Relaxed structures: In3NAs2

In In3NAs2, every In atom was replaced by Al or Ga. Each began in the structure of In3NAs2, and the atoms and the lattice relaxed within its symmetry.

In3NAs2 (Imm2), relaxed in r2SCAN (our DFT code):
{"group": "Imm2", "cell": {"a": 4.039, "b": 12.259, "c": 5.677}, "sites": [["As", "4d", 0, 0.3363, 0.9947], ["In", "2b", 0, 0.5, 0.6943], ["In", "4d", 0, 0.1443, 0.7815], ["N", "2a", 0, 0, 0.0034]]}

In3NAs2 (Imm2), relaxed in HSE06 (our DFT code):
{"group": "Imm2", "cell": {"a": 4.032, "b": 12.243, "c": 5.673}, "sites": [["As", "4d", 0, 0.3362, 0.0052], ["In", "2b", 0, 0.5, 0.3055], ["In", "4d", 0, 0.1441, 0.2185], ["N", "2a", 0, 0, 0.9971]]}

In3NAs2 (Imm2), relaxed in HISS (our DFT code):
{"group": "Imm2", "cell": {"a": 4.0, "b": 12.15, "c": 5.635}, "sites": [["As", "4d", 0, 0.3365, 0.995], ["In", "2b", 0, 0.5, 0.6943], ["In", "4d", 0, 0.1445, 0.7818], ["N", "2a", 0, 0, 0.0022]]}

In3NAs2 (Imm2), relaxed in optB88-vdW (SIESTA):
{"group": "Imm2", "cell": {"a": 4.112, "b": 12.469, "c": 5.789}, "sites": [["As", "4d", 0, 0.3358, 0.9947], ["In", "2b", 0, 0.5, 0.6963], ["In", "4d", 0, 0.144, 0.7802], ["N", "2a", 0, 0, 0.0039]]}

Al3NAs2 (Imm2), relaxed in r2SCAN (our DFT code):
{"group": "Imm2", "cell": {"a": 3.694, "b": 11.221, "c": 5.148}, "sites": [["Al", "2b", 0, 0.5, 0.3176], ["Al", "4d", 0, 0.1397, 0.2109], ["As", "4d", 0, 0.3371, 0.0046], ["N", "2a", 0, 0, 0.0013]]}

Al3NAs2 (Imm2), relaxed in HSE06 (our DFT code):
{"group": "Imm2", "cell": {"a": 3.69, "b": 11.222, "c": 5.143}, "sites": [["Al", "2b", 0, 0.5, 0.6812], ["Al", "4d", 0, 0.1393, 0.7897], ["As", "4d", 0, 0.3371, 0.9951], ["N", "2a", 0, 0, 0.9992]]}

Al3NAs2 (Imm2), relaxed in HISS (our DFT code):
{"group": "Imm2", "cell": {"a": 3.673, "b": 11.17, "c": 5.131}, "sites": [["Al", "2b", 0, 0.5, 0.6822], ["Al", "4d", 0, 0.1395, 0.7895], ["As", "4d", 0, 0.3372, 0.9953], ["N", "2a", 0, 0, 0.9981]]}

Al3NAs2 (Imm2), relaxed in optB88-vdW (SIESTA):
{"group": "Imm2", "cell": {"a": 3.749, "b": 11.362, "c": 5.232}, "sites": [["Al", "2b", 0, 0.5, 0.6837], ["Al", "4d", 0, 0.1397, 0.788], ["As", "4d", 0, 0.3369, 0.9958], ["N", "2a", 0, 0, 0.9987]]}

Ga3NAs2 (Imm2), relaxed in r2SCAN (our DFT code):
{"group": "Imm2", "cell": {"a": 3.736, "b": 11.26, "c": 5.22}, "sites": [["As", "4d", 0, 0.336, 0.0034], ["Ga", "2b", 0, 0.5, 0.308], ["Ga", "4d", 0, 0.1418, 0.2174], ["N", "2a", 0, 0, 0.0004]]}

Ga3NAs2 (Imm2), relaxed in HSE06 (our DFT code):
{"group": "Imm2", "cell": {"a": 3.736, "b": 11.278, "c": 5.23}, "sites": [["As", "4d", 0, 0.336, 0.9963], ["Ga", "2b", 0, 0.5, 0.6914], ["Ga", "4d", 0, 0.1414, 0.7831], ["N", "2a", 0, 0, 0.9997]]}

Ga3NAs2 (Imm2), relaxed in HISS (our DFT code):
{"group": "Imm2", "cell": {"a": 3.706, "b": 11.193, "c": 5.197}, "sites": [["As", "4d", 0, 0.3362, 0.9964], ["Ga", "2b", 0, 0.5, 0.6916], ["Ga", "4d", 0, 0.1418, 0.7833], ["N", "2a", 0, 0, 0.999]]}

Ga3NAs2 (Imm2), relaxed in optB88-vdW (SIESTA):
{"group": "Imm2", "cell": {"a": 3.815, "b": 11.479, "c": 5.336}, "sites": [["As", "4d", 0, 0.3356, 0.0033], ["Ga", "2b", 0, 0.5, 0.3066], ["Ga", "4d", 0, 0.1414, 0.2183], ["N", "2a", 0, 0, 0.0003]]}
